Relaxed structures: GdTaO4

In GdTaO4, one Ta atom in 4 was replaced by Re, Ir or Bi. All runs used one cell of 24 atoms, in which the atoms and the lattice relaxed.

Re substituting for Ta in GdTaO4 (P2/c), 1 in 4, spin-polarized, relaxed in PBEsol:
24
Lattice="4.506 0 5.2734 -5.1324 5.4749 0.0106 -5.1324 -5.4749 0.0106" pbc="T T T"
O -6.523 -3.071 0.047
O -6.511 2.424 0.085
O -9.061 0.469 0.589
O -3.914 0.466 0.554
Ta -2.727 -3.79 1.328
Gd -5.289 -1.284 1.332
Gd -0.157 -1.276 1.321
Ta -2.718 1.685 1.325
O -6.664 0.466 2.109
O -1.517 0.469 2.075
O -4.055 -3.071 2.616
O -4.067 2.424 2.579
O -1.713 -2.401 2.725
O -1.703 3.062 2.693
O -4.167 -0.452 3.2
O 0.914 -0.461 3.195
Re -3.036 -1.736 3.968
Gd -5.587 1.274 3.974
Gd -0.485 1.274 3.963
Ta -3.036 3.785 3.968
O -1.905 -0.452 4.737
O 3.279 -0.461 4.721
O 0.763 -2.413 5.232
O 0.773 3.073 5.201

Re substituting for Ta in GdTaO4 (P2/c), 1 in 4, spin-polarized, relaxed in HSE06:
24
Lattice="4.5334 0 5.3043 -5.1503 5.5254 -0.0007 -5.1503 -5.5254 -0.0007" pbc="T T T"
O -6.552 -3.109 0.021
O -6.549 2.43 0.057
O -9.083 0.5 0.578
O -3.916 0.503 0.55
Ta -2.739 -3.816 1.332
Gd -5.305 -1.284 1.325
Gd -0.154 -1.283 1.326
Ta -2.72 1.709 1.32
O -6.693 0.503 2.1
O -1.526 0.5 2.072
O -4.057 -3.109 2.63
O -4.06 2.43 2.594
O -1.727 -2.413 2.723
O -1.715 3.103 2.685
O -4.168 -0.485 3.204
O 0.928 -0.498 3.216
Re -3.038 -1.756 3.977
Gd -5.597 1.278 3.977
Gd -0.479 1.278 3.978
Ta -3.038 3.811 3.977
O 3.297 -0.498 4.74
O -1.907 -0.485 4.751
O 0.801 3.112 5.233
O 0.79 -2.423 5.27

Re substituting for Ta in GdTaO4 (P2/c), 1 in 4, spin-polarized, relaxed in HISS:
24
Lattice="4.529 0 5.2921 -5.1421 5.4995 -0.0034 -5.1421 -5.4995 -0.0034" pbc="T T T"
O -6.546 -3.092 0.012
O -6.543 2.419 0.049
O -3.907 0.498 0.546
O -9.065 0.497 0.573
Ta -2.733 -3.798 1.328
Gd -5.295 -1.275 1.319
Gd -0.153 -1.277 1.322
Ta -2.715 1.701 1.313
O -6.684 0.498 2.091
O -1.526 0.497 2.064
O -4.045 -3.092 2.625
O -4.048 2.419 2.588
O -1.728 -2.403 2.71
O -1.715 3.087 2.674
O -4.159 -0.482 3.193
O 0.931 -0.494 3.207
Re -3.031 -1.746 3.965
Gd -5.585 1.269 3.964
Gd -0.477 1.269 3.965
Ta -3.031 3.794 3.965
O -1.903 -0.482 4.736
O 3.292 -0.494 4.729
O 0.808 3.096 5.223
O 0.796 -2.413 5.259

Ir substituting for Ta in GdTaO4 (P2/c), 1 in 4, spin-polarized, relaxed in PBEsol:
24
Lattice="4.4846 0 5.2615 -5.1415 5.4899 0.0391 -5.1415 -5.4899 0.0391" pbc="T T T"
O -6.526 2.399 0.077
O -3.734 3.178 0.058
O -3.956 0.496 0.589
O -9.085 0.521 0.665
Gd -0.164 -1.243 1.325
Ta -2.758 1.724 1.333
Ta -2.712 -3.766 1.356
Gd -5.306 -1.301 1.364
O -6.655 0.496 2.14
O -1.527 0.521 2.063
O -1.736 -2.312 2.632
O -4.043 -3.145 2.732
O -4.085 2.399 2.651
O -1.73 3.095 2.677
O -4.209 -0.521 3.208
O 0.88 -0.482 3.222
Ir -3.063 -1.814 3.995
Gd -5.597 1.259 4.019
Gd -0.53 1.259 3.97
Ta -3.063 3.779 3.995
O 3.276 -0.482 4.69
O -1.918 -0.521 4.782
O -2.084 -3.145 5.258
O 0.745 -2.395 5.274

Ir substituting for Ta in GdTaO4 (P2/c), 1 in 4, spin-polarized, relaxed in HSE06:
24
Lattice="4.5221 0 5.3007 -5.1568 5.5584 0.0157 -5.1568 -5.5584 0.0157" pbc="T T T"
O -3.737 -2.407 0.02
O -3.722 3.239 0.065
O -3.958 0.543 0.584
O -9.1 0.563 0.632
Gd -5.315 -1.305 1.345
Gd -0.159 -1.243 1.329
Ta -2.754 1.76 1.32
Ta -2.721 -3.798 1.354
O -6.673 0.543 2.106
O -1.531 0.563 2.057
O -1.752 -2.32 2.609
O -4.034 -3.195 2.743
O -4.065 2.407 2.67
O -1.737 3.151 2.654
O -4.222 -0.58 3.229
O 0.902 -0.527 3.243
Ir -3.054 -1.841 3.995
Gd -5.598 1.264 4.011
Gd -0.511 1.264 3.979
Ta -3.054 3.815 3.995
O 3.303 -0.527 4.716
O -1.886 -0.58 4.762
O -2.075 -3.195 5.248
O -2.043 2.407 5.32

Ir substituting for Ta in GdTaO4 (P2/c), 1 in 4, spin-polarized, relaxed in HISS:
24
Lattice="4.5171 0 5.291 -5.1469 5.5273 0.0121 -5.1469 -5.5273 0.0121" pbc="T T T"
O -3.727 -2.398 0.016
O -6.556 2.399 0.019
O -3.71 3.219 0.054
O -3.946 0.538 0.579
O -9.078 0.554 0.625
Ta -2.718 -3.78 1.35
Gd -5.304 -1.294 1.338
Gd -0.157 -1.238 1.326
Ta -2.744 1.748 1.314
O -6.662 0.538 2.097
O -1.531 0.554 2.051
O -1.752 -2.308 2.609
O -1.735 3.129 2.647
O -4.024 -3.171 2.731
O -4.053 2.399 2.657
O -4.204 -0.577 3.22
O 0.905 -0.52 3.235
Ir -3.046 -1.831 3.983
Gd -5.581 1.253 3.997
Gd -0.51 1.253 3.97
Ta -3.046 3.796 3.983
O -1.888 -0.577 4.747
O 3.297 -0.52 4.707
O -2.068 -3.171 5.236

Bi substituting for Ta in GdTaO4 (P2/c), 1 in 4, spin-polarized, relaxed in PBEsol:
24
Lattice="4.5665 0 5.3412 -5.184 5.4982 -0.0041 -5.184 -5.4982 -0.0041" pbc="T T T"
O -6.585 2.419 0.038
O -3.842 3.04 -0.003
O -6.595 -3.107 0.092
O -9.108 0.452 0.518
O -3.93 0.462 0.534
Ta -2.719 -3.83 1.295
Gd -5.338 -1.3 1.33
Gd -0.154 -1.271 1.334
Ta -2.773 1.668 1.369
O -6.747 0.462 2.126
O -1.569 0.452 2.143
O -4.082 -3.107 2.569
O -4.092 2.419 2.622
O -1.651 -2.458 2.667
O -1.719 3.079 2.73
O -4.321 -0.363 3.129
O 0.948 -0.47 3.211
Bi -3.055 -1.672 4.001
Gd -5.656 1.286 4
Gd -0.454 1.286 4.002
Ta -3.055 3.808 4.001
O 3.31 -0.47 4.799
O -1.79 -0.363 4.873
O 0.793 -2.419 5.276

Bi substituting for Ta in GdTaO4 (P2/c), 1 in 4, spin-polarized, relaxed in HSE06:
24
Lattice="4.5848 0 5.3567 -5.2002 5.5561 -0.008 -5.2002 -5.5561 -0.008" pbc="T T T"
O -6.633 -3.149 0.046
O -6.623 2.419 0.008
O -3.829 3.102 0.009
O -9.139 0.498 0.528
O -3.938 0.506 0.55
Ta -2.734 -3.852 1.3
Gd -5.354 -1.3 1.329
Gd -0.154 -1.272 1.337
Ta -2.774 1.704 1.366
O -6.771 0.506 2.108
O -1.569 0.498 2.13
O -4.075 -3.149 2.612
O -4.085 2.419 2.65
O -1.679 -2.454 2.657
O -1.738 3.132 2.706
O 0.955 -0.512 3.23
O -4.33 -0.423 3.164
Bi -3.062 -1.716 4.007
Gd -5.667 1.286 3.997
Gd -0.456 1.286 4.018
Ta -3.062 3.833 4.007
O 3.322 -0.512 4.801
O -1.794 -0.423 4.851
O 0.815 -2.424 5.317

Bi substituting for Ta in GdTaO4 (P2/c), 1 in 4, spin-polarized, relaxed in HISS:
24
Lattice="4.5782 0 5.3448 -5.1865 5.5245 -0.0133 -5.1865 -5.5245 -0.0133" pbc="T T T"
O -6.618 -3.127 0.038
O -6.608 2.412 0.006
O -3.806 3.087 -0.004
O -9.111 0.488 0.516
O -3.923 0.499 0.544
Ta -2.73 -3.833 1.296
Gd -5.339 -1.29 1.32
Gd -0.152 -1.267 1.333
Ta -2.761 1.692 1.357
O -6.754 0.499 2.096
O -1.567 0.488 2.123
O -4.059 -3.127 2.601
O -4.069 2.412 2.633
O -1.685 -2.438 2.657
O -1.732 3.108 2.697
O 0.959 -0.504 3.222
O -4.304 -0.424 3.154
Bi -3.049 -1.701 3.992
Gd -5.65 1.279 3.98
Gd -0.449 1.279 4.004
Ta -3.049 3.812 3.992
O 3.315 -0.504 4.788
O -1.794 -0.424 4.83
O 0.819 -2.416 5.3
